Relaxed structures: Cr3Ge

In Cr3Ge, one Cr atom in 24 was replaced by Ag, Cd or Pb. All runs used one cell of 32 atoms, in which the atoms and the lattice relaxed.

Cr3Ge (Pm-3n), relaxed in PBEsol (our DFT code):
{"group": "Pm-3n", "cell": {"a": 4.529}, "sites": [["Cr", "6d", 0, 0.25, 0.5], ["Ge", "2a", 0, 0, 0]]}

Ag substituting for Cr in Cr3Ge (Pm-3n), 1 in 24, relaxed in PBEsol (our DFT code):
{"group": "I-4m2", "cell": {"a": 9.088, "c": 9.172}, "sites": [["Ag", "2c", 0, 0.5, 0.25], ["Cr", "2a", 0, 0, 0], ["Cr", "2b", 0, 0, 0.5], ["Cr", "2d", 0, 0.5, 0.75], ["Cr", "4e", 0, 0, 0.2505], ["Cr", "4f", 0, 0.5, 0.5173], ["Cr", "16j", 0.1254, 0.2499, 0.8749], ["Cr", "16j", 0.1259, 0.2462, 0.3784], ["Ge", "8i", 0, 0.2476, 0.123], ["Ge", "8i", 0, 0.2485, 0.6273]]}

Cd substituting for Cr in Cr3Ge (Pm-3n), 1 in 24, spin-polarized, relaxed in PBEsol (our DFT code):
{"group": "I-4m2", "cell": {"a": 9.111, "c": 9.179}, "sites": [["Cd", "2c", 0, 0.5, 0.25], ["Cr", "2a", 0, 0, 0], ["Cr", "2b", 0, 0, 0.5], ["Cr", "2d", 0, 0.5, 0.75], ["Cr", "4e", 0, 0, 0.2514], ["Cr", "4f", 0, 0.5, 0.5181], ["Cr", "16j", 0.1257, 0.2504, 0.8743], ["Cr", "16j", 0.1264, 0.2463, 0.3779], ["Ge", "8i", 0, 0.2448, 0.1212], ["Ge", "8i", 0, 0.2485, 0.6268]]}

Pb substituting for Cr in Cr3Ge (Pm-3n), 1 in 24, relaxed in PBEsol (our DFT code):
{"group": "I-4m2", "cell": {"a": 9.169, "c": 9.187}, "sites": [["Cr", "2a", 0, 0, 0], ["Cr", "2b", 0, 0, 0.5], ["Cr", "2d", 0, 0.5, 0.75], ["Cr", "4e", 0, 0, 0.2537], ["Cr", "4f", 0, 0.5, 0.5178], ["Cr", "16j", 0.1261, 0.2516, 0.8728], ["Cr", "16j", 0.1275, 0.2452, 0.3774], ["Ge", "8i", 0, 0.237, 0.1173], ["Ge", "8i", 0, 0.2491, 0.6254], ["Pb", "2c", 0, 0.5, 0.25]]}

Pb substituting for Cr in Cr3Ge (Pm-3n), 1 in 24, relaxed in AM05 (VASP):
{"group": "I-4m2", "cell": {"a": 9.161, "c": 9.151}, "sites": [["Cr", "2a", 0, 0, 0], ["Cr", "2b", 0, 0, 0.5], ["Cr", "2d", 0, 0.5, 0.75], ["Cr", "4e", 0, 0, 0.2541], ["Cr", "4f", 0, 0.5, 0.5184], ["Cr", "16j", 0.1265, 0.2516, 0.8728], ["Cr", "16j", 0.1281, 0.2456, 0.3772], ["Ge", "8i", 0, 0.2368, 0.1173], ["Ge", "8i", 0, 0.249, 0.6253], ["Pb", "2c", 0, 0.5, 0.25]]}
